Y3Pt2In3 (P-62m)

The starting structure is a calculated one from the Open Quantum Materials Database.

Method
PBEsol: plane-wave DFT (VASP), gave the structure
SevenNet-0: machine-learned potential, relaxed for itself

Computing times, on virtual CPUs of a shared Intel Xeon server
Method | k-points | One run
PBEsol (VASP) | 6×6×10 | 59 s on 8 CPUs
SevenNet-0 | n/a | under 1 s on 1 CPU
One run is the wall time to compute the 8-atom cell from scratch, at fixed geometry with those k-points, plus any analysis of its bands, orbitals and charges, which differs between methods.

The density of states is a broadened average over interpolated bands, and can be 20% or more from the value at the Fermi level itself.

Properties
Property | Method and value
Formation energy (eV/atom) | PBEsol gives −0.911, SevenNet-0 gives −0.933
Volume per atom (Å³) | PBEsol gives 22.58, SevenNet-0 gives 23.71
Bulk modulus (GPa) | SevenNet-0 gives 77
Density of states at E_F (states/eV per atom) | PBEsol gives 0.53

It has no band gap in PBEsol. With 7×7×14 k-points in place of 6×6×10, PBEsol gives a density of states at E_F of 0.59 states/eV per atom.

Stability
At 0 K, SevenNet-0 finds no imaginary vibration in a supercell of 16 atoms.

Structure
The crystal is hexagonal, P-62m (No. 189), with a = 7.619 Å, c = 3.593 Å. Its sites are Y 3f (0, 0.4193, 0); In 3g (0, 0.7675, 1/2); Pt 2d (1/3, 2/3, 1/2).